Relaxed structures: MgCo2B2

Films of MgCo2B2 with (100) faces were cut to different thicknesses. Each has the bulk's composition, and bare surfaces. Indices refer to the conventional cell of the ordered crystal (I4/mmm). The in-plane lattice was held at the bulk's, and all atoms relaxed.

The (100) surface of MgCo2B2 (I4/mmm), 3.4 Å film, relaxed in r2SCAN (VASP):
10
Lattice="8.1429 0 0 0 3.4355 0 0 0 14.7139" pbc="T T F"
Mg 4.071 1.718 6.19
Co 1.755 0 6.547
Co 6.388 0 6.547
B 0.871 1.718 6.913
B 7.272 1.718 6.913
B 3.2 0 7.801
B 4.943 0 7.801
Co 2.316 1.718 8.167
Co 5.827 1.718 8.167
Mg 0 0 8.524

The (100) surface of MgCo2B2 (I4/mmm), 3.4 Å film, relaxed in PBEsol (GPAW):
10
Lattice="8.1376 0 0 0 3.4336 0 0 0 14.7139" pbc="T T F"
Mg 4.069 1.717 6.188
Co 1.758 0 6.542
Co 6.38 0 6.542
B 0.87 1.717 6.9
B 7.268 1.717 6.9
B 3.199 0 7.814
B 4.939 0 7.814
Co 2.311 1.717 8.172
Co 5.827 1.717 8.172
Mg 0 0 8.525

The (100) surface of MgCo2B2 (I4/mmm), 5.1 Å film, relaxed in r2SCAN (VASP):
15
Lattice="8.1429 0 0 0 3.4355 0 0 0 16.4278" pbc="T T F"
Co 1.907 0 6.52
Co 6.236 0 6.52
Mg 4.071 1.718 6.502
B 0.891 1.718 6.613
B 7.252 1.718 6.613
Mg 0 0 8.214
B 3.089 0 8.214
B 5.054 0 8.214
Co 2.028 1.718 8.214
Co 6.115 1.718 8.214
B 0.891 1.718 9.815
B 7.252 1.718 9.815
Co 1.907 0 9.907
Co 6.236 0 9.907
Mg 4.071 1.718 9.926

The (100) surface of MgCo2B2 (I4/mmm), 5.1 Å film, relaxed in PBEsol (GPAW):
15
Lattice="8.1376 0 0 0 3.4336 0 0 0 16.4278" pbc="T T F"
Co 1.914 0 6.519
Co 6.224 0 6.519
Mg 4.069 1.717 6.482
B 0.888 1.717 6.611
B 7.25 1.717 6.611
Mg 0 0 8.214
B 3.105 0 8.214
B 5.032 0 8.214
Co 2.033 1.717 8.214
Co 6.105 1.717 8.214
B 0.888 1.717 9.817
B 7.25 1.717 9.817
Co 1.914 0 9.909
Co 6.224 0 9.909
Mg 4.069 1.717 9.945

The (100) surface of MgCo2B2 (I4/mmm), 6.9 Å film, relaxed in r2SCAN (VASP):
20
Lattice="8.1429 0 0 0 3.4355 0 0 0 18.1418" pbc="T T F"
Co 1.85 0 6.514
Co 6.292 0 6.514
Mg 4.071 1.718 6.482
B 0.874 1.718 6.657
B 7.269 1.718 6.657
B 3.082 0 8.119
B 5.061 0 8.119
Co 2.015 1.718 8.222
Co 6.128 1.718 8.222
Mg 0 0 8.354
Mg 4.071 1.718 9.788
Co 2.056 0 9.92
Co 6.086 0 9.92
B 0.989 1.718 10.022
B 7.153 1.718 10.022
B 3.197 0 11.485
B 4.945 0 11.485
Co 2.221 1.718 11.627
Co 5.922 1.718 11.627
Mg 0 0 11.66

The (100) surface of MgCo2B2 (I4/mmm), 6.9 Å film, relaxed in PBEsol (GPAW):
20
Lattice="8.1376 0 0 0 3.4336 0 0 0 18.1418" pbc="T T F"
Co 1.859 0 6.512
Co 6.279 0 6.512
Mg 4.069 1.717 6.463
B 0.875 1.717 6.648
B 7.263 1.717 6.648
B 3.095 0 8.124
B 5.043 0 8.124
Co 2.016 1.717 8.222
Co 6.121 1.717 8.222
Mg 0 0 8.343
Mg 4.069 1.717 9.798
Co 2.052 0 9.92
Co 6.085 0 9.92
B 0.974 1.717 10.018
B 7.164 1.717 10.018
B 3.194 0 11.494
B 4.943 0 11.494
Co 2.21 1.717 11.63
Co 5.928 1.717 11.63
Mg 0 0 11.678
